Relaxed structures: Ga8N5P3

In Ga8N5P3, every P atom was replaced by As or Sb. Each began in the structure of Ga8N5P3, and the atoms and the lattice relaxed within its symmetry.

Ga8N5P3 (P3m1), unstable to distortion according to a learned potential, relaxed in rev-vdW-DF2 (VASP) (doubtful):
{"group": "P3m1", "cell": {"a": 3.235, "c": 29.846}, "sites": [["Ga", "1b", "1/3", "2/3", 0.0844], ["Ga", "1b", "1/3", "2/3", 0.1666], ["Ga", "1b", "1/3", "2/3", 0.3282], ["Ga", "1b", "1/3", "2/3", 0.4473], ["Ga", "1b", "1/3", "2/3", 0.5662], ["Ga", "1b", "1/3", "2/3", 0.6852], ["Ga", "1b", "1/3", "2/3", 0.7745], ["Ga", "1b", "1/3", "2/3", 0.9255], ["N", "1a", 0, 0, 0.329], ["N", "1a", 0, 0, 0.5667], ["N", "1c", "2/3", "1/3", 0.4479], ["N", "1c", "2/3", "1/3", 0.6783], ["N", "1c", "2/3", "1/3", 0.9249], ["P", "1a", 0, 0, 0.0333], ["P", "1a", 0, 0, 0.8243], ["P", "1c", "2/3", "1/3", 0.2178]]}

Ga8N5As3 (P3m1), held on the lattice of Ga8N5P3, relaxed in rev-vdW-DF2 (VASP):
{"group": "P3m1", "cell": {"a": 3.234, "c": 29.84}, "sites": [["As", "1a", 0, 0, 0.0376], ["As", "1a", 0, 0, 0.8334], ["As", "1c", "2/3", "1/3", 0.2331], ["Ga", "1b", "1/3", "2/3", 0.0946], ["Ga", "1b", "1/3", "2/3", 0.1763], ["Ga", "1b", "1/3", "2/3", 0.3364], ["Ga", "1b", "1/3", "2/3", 0.4452], ["Ga", "1b", "1/3", "2/3", 0.5538], ["Ga", "1b", "1/3", "2/3", 0.6633], ["Ga", "1b", "1/3", "2/3", 0.7622], ["Ga", "1b", "1/3", "2/3", 0.9344], ["N", "1a", 0, 0, 0.3361], ["N", "1a", 0, 0, 0.5528], ["N", "1c", "2/3", "1/3", 0.4441], ["N", "1c", "2/3", "1/3", 0.6596], ["N", "1c", "2/3", "1/3", 0.937]]}
